Relaxed structures: Zr3PtPdNiAl3

In Zr3PtPdNiAl3, every Al atom was replaced by Si, Ga or Cd. Each began in the structure of Zr3PtPdNiAl3, and the atoms and the lattice relaxed within its symmetry.

Zr3PtPdNiSi3 (P-62m), relaxed in PBEsol (VASP):
{"group": "P-62m", "cell": {"a": 6.624, "c": 7.571}, "sites": [["Ni", "2e", 0, 0, 0.2489], ["Pd", "2d", "1/3", "2/3", 0.5], ["Pt", "2c", "1/3", "2/3", 0], ["Si", "3f", 0, 0.7523, 0], ["Si", "3g", 0, 0.7525, 0.5], ["Zr", "6i", 0, 0.3893, 0.2496]]}

Zr3PtPdNiGa3 (P-62m), relaxed in PBEsol (VASP):
{"group": "P-62m", "cell": {"a": 7.046, "c": 6.923}, "sites": [["Ga", "3f", 0, 0.2522, 0], ["Ga", "3g", 0, 0.2536, 0.5], ["Ni", "2e", 0, 0, 0.2528], ["Pd", "2c", "1/3", "2/3", 0], ["Pt", "2d", "1/3", "2/3", 0.5], ["Zr", "6i", 0, 0.6091, 0.2506]]}

Zr3PtPdNiCd3 (P-62m), relaxed in PBEsol (VASP):
{"group": "P-62m", "cell": {"a": 7.443, "c": 6.776}, "sites": [["Cd", "3f", 0, 0.2642, 0], ["Cd", "3g", 0, 0.257, 0.5], ["Ni", "2e", 0, 0, 0.2443], ["Pd", "2c", "1/3", "2/3", 0], ["Pt", "2d", "1/3", "2/3", 0.5], ["Zr", "6i", 0, 0.6029, 0.2526]]}

Zr3PtPdNiCd3 (P-62m), held on the lattice of Zr3PtPdNiAl3, relaxed in r2SCAN (VASP):
{"group": "P-62m", "cell": {"a": 7.076, "c": 7.093}, "sites": [["Cd", "3f", 0, 0.752, 0], ["Cd", "3g", 0, 0.746, 0.5], ["Ni", "2e", 0, 0, 0.2542], ["Pd", "2d", "1/3", "2/3", 0.5], ["Pt", "2c", "1/3", "2/3", 0], ["Zr", "6i", 0, 0.4027, 0.247]]}

Zr3PtPdNiCd3 (P-62m), held on the lattice of Zr3PtPdNiAl3, relaxed in PBEsol (VASP):
{"group": "P-62m", "cell": {"a": 7.048, "c": 7.027}, "sites": [["Cd", "3f", 0, 0.7507, 0], ["Cd", "3g", 0, 0.7442, 0.5], ["Ni", "2e", 0, 0, 0.2544], ["Pd", "2d", "1/3", "2/3", 0.5], ["Pt", "2c", "1/3", "2/3", 0], ["Zr", "6i", 0, 0.4013, 0.2475]]}
